Relaxed structures: Y3RuO7

In Y3RuO7, one Y atom in 12 (6-fold site) was replaced by Zr or Lu. All runs used one cell of 44 atoms, in which the atoms and the lattice relaxed.

Y3RuO7 (C2221), spin-polarized, not the ground state, relaxed in r2SCAN:
{"group": "C222_1", "cell": {"a": 7.411, "b": 10.415, "c": 7.364}, "sites": [["O", "4b", 0, 0.13, 0.25], ["O", "4b", 0, 0.1379, 0.75], ["O", "4b", 0, 0.4319, 0.75], ["O", "8c", 0.1875, 0.3756, 0.0346], ["O", "8c", 0.1998, 0.3774, 0.4731], ["Ru", "4a", 0.0001, 0.5, 0], ["Y", "4a", 0.02, 0, 0], ["Y", "8c", 0.2327, 0.2685, 0.754]]}

Y3RuO7 (C2221), spin-polarized, not the ground state, relaxed in PBEsol:
{"group": "C222_1", "cell": {"a": 7.379, "b": 10.355, "c": 7.317}, "sites": [["O", "4b", 0, 0.13, 0.25], ["O", "4b", 0, 0.1375, 0.75], ["O", "4b", 0, 0.4304, 0.75], ["O", "8c", 0.1871, 0.3751, 0.036], ["O", "8c", 0.2013, 0.3774, 0.4735], ["Ru", "4a", 0.0001, 0.5, 0.5], ["Y", "4a", 0.0228, 0, 0], ["Y", "8c", 0.2322, 0.2692, 0.7549]]}

Zr substituting for Y (6-fold site) in Y3RuO7 (C2221), 1 in 12, spin-polarized, not the ground state, relaxed in r2SCAN:
{"group": "C2", "cell": {"a": 17.926, "b": 7.436, "c": 10.386, "beta": 125.32}, "sites": [["O", "4c", 0.0121, 0.4614, 0.6314], ["O", "4c", 0.0129, 0.9504, 0.1353], ["O", "4c", 0.017, 0.5565, 0.1407], ["O", "4c", 0.0199, 0.0792, 0.6494], ["O", "4c", 0.1117, 0.7534, 0.7445], ["O", "4c", 0.1147, 0.7452, 0.4912], ["O", "4c", 0.1244, 0.2531, 0.5541], ["O", "4c", 0.1257, 0.7481, 0.0565], ["O", "4c", 0.126, 0.253, 0.9947], ["O", "4c", 0.1273, 0.2463, 0.264], ["O", "4c", 0.2316, 0.9288, 0.3623], ["O", "4c", 0.2329, 0.4508, 0.8522], ["O", "4c", 0.236, 0.0473, 0.861], ["O", "4c", 0.2398, 0.5423, 0.3599], ["Ru", "2a", 0, 0.7489, 0], ["Ru", "2b", 0, 0.2496, 0.5], ["Ru", "4c", 0.2493, 0.2499, 0.749], ["Y", "2a", 0, 0.2348, 0], ["Y", "4c", 0.1208, 0.0161, 0.3904], ["Y", "4c", 0.1232, 0.5193, 0.8919], ["Y", "4c", 0.1271, 0.9835, 0.8983], ["Y", "4c", 0.1291, 0.4808, 0.3931], ["Y", "4c", 0.2485, 0.7711, 0.7508], ["Zr", "2b", 0, 0.6934, 0.5]]}

Zr substituting for Y (6-fold site) in Y3RuO7 (C2221), 1 in 12, spin-polarized, not the ground state, relaxed in PBEsol:
{"group": "C2", "cell": {"a": 17.828, "b": 7.402, "c": 10.328, "beta": 125.36}, "sites": [["O", "4c", 0.0117, 0.4625, 0.6313], ["O", "4c", 0.0127, 0.952, 0.135], ["O", "4c", 0.0176, 0.5567, 0.1419], ["O", "4c", 0.02, 0.0783, 0.6505], ["O", "4c", 0.1121, 0.7539, 0.7448], ["O", "4c", 0.1152, 0.7452, 0.4916], ["O", "4c", 0.1245, 0.2534, 0.5537], ["O", "4c", 0.1256, 0.7478, 0.0552], ["O", "4c", 0.126, 0.2534, 0.9947], ["O", "4c", 0.1277, 0.2459, 0.264], ["O", "4c", 0.2304, 0.9252, 0.3626], ["O", "4c", 0.2325, 0.4503, 0.8518], ["O", "4c", 0.2361, 0.047, 0.8614], ["O", "4c", 0.2399, 0.5411, 0.3601], ["Ru", "2a", 0, 0.749, 0], ["Ru", "2b", 0, 0.25, 0.5], ["Ru", "4c", 0.2493, 0.2497, 0.7489], ["Y", "2a", 0, 0.2322, 0], ["Y", "4c", 0.12, 0.0166, 0.3906], ["Y", "4c", 0.1226, 0.5197, 0.8913], ["Y", "4c", 0.1272, 0.9835, 0.899], ["Y", "4c", 0.1293, 0.4803, 0.394], ["Y", "4c", 0.2483, 0.7748, 0.7511], ["Zr", "2b", 0, 0.6939, 0.5]]}

Lu substituting for Y (6-fold site) in Y3RuO7 (C2221), 1 in 12, spin-polarized, not the ground state, relaxed in r2SCAN:
{"group": "C2", "cell": {"a": 17.993, "b": 7.431, "c": 10.408, "beta": 125.3}, "sites": [["Lu", "2b", 0, 0.7111, 0.5], ["O", "4c", 0.0128, 0.4536, 0.6347], ["O", "4c", 0.0132, 0.9496, 0.1356], ["O", "4c", 0.0179, 0.5625, 0.1419], ["O", "4c", 0.0188, 0.0716, 0.6454], ["O", "4c", 0.1222, 0.7511, 0.7594], ["O", "4c", 0.1226, 0.7484, 0.4943], ["O", "4c", 0.125, 0.2511, 0.5564], ["O", "4c", 0.1251, 0.7494, 0.0564], ["O", "4c", 0.1253, 0.2509, 0.9951], ["O", "4c", 0.1256, 0.2485, 0.2638], ["O", "4c", 0.2315, 0.9328, 0.358], ["O", "4c", 0.2323, 0.4394, 0.8551], ["O", "4c", 0.2365, 0.0507, 0.8598], ["O", "4c", 0.2374, 0.5483, 0.359], ["Ru", "2a", 0, 0.7496, 0], ["Ru", "2b", 0, 0.2509, 0.5], ["Ru", "4c", 0.2499, 0.25, 0.7497], ["Y", "2a", 0, 0.2287, 0], ["Y", "4c", 0.1217, 0.0164, 0.3917], ["Y", "4c", 0.1225, 0.5181, 0.8908], ["Y", "4c", 0.1271, 0.9828, 0.8961], ["Y", "4c", 0.1277, 0.4822, 0.3955], ["Y", "4c", 0.2489, 0.7724, 0.7499]]}

Lu substituting for Y (6-fold site) in Y3RuO7 (C2221), 1 in 12, spin-polarized, not the ground state, relaxed in PBEsol:
{"group": "C2", "cell": {"a": 17.885, "b": 7.397, "c": 10.349, "beta": 125.31}, "sites": [["Lu", "2b", 0, 0.7109, 0.5], ["O", "4c", 0.0128, 0.4544, 0.6348], ["O", "4c", 0.0131, 0.951, 0.1355], ["O", "4c", 0.0185, 0.5626, 0.143], ["O", "4c", 0.0194, 0.0711, 0.6464], ["O", "4c", 0.1224, 0.7512, 0.7594], ["O", "4c", 0.1228, 0.7485, 0.4943], ["O", "4c", 0.125, 0.251, 0.5551], ["O", "4c", 0.1251, 0.7494, 0.0551], ["O", "4c", 0.1253, 0.251, 0.9951], ["O", "4c", 0.1256, 0.2486, 0.2634], ["O", "4c", 0.2309, 0.9326, 0.3579], ["O", "4c", 0.2318, 0.4392, 0.855], ["O", "4c", 0.2366, 0.0493, 0.86], ["O", "4c", 0.2375, 0.547, 0.3592], ["Ru", "2a", 0, 0.7498, 0], ["Ru", "2b", 0, 0.2511, 0.5], ["Ru", "4c", 0.2499, 0.2498, 0.7497], ["Y", "2a", 0, 0.2268, 0], ["Y", "4c", 0.1213, 0.0169, 0.3919], ["Y", "4c", 0.1222, 0.5185, 0.8911], ["Y", "4c", 0.1275, 0.9824, 0.8972], ["Y", "4c", 0.128, 0.4818, 0.3965], ["Y", "4c", 0.249, 0.7745, 0.7499]]}
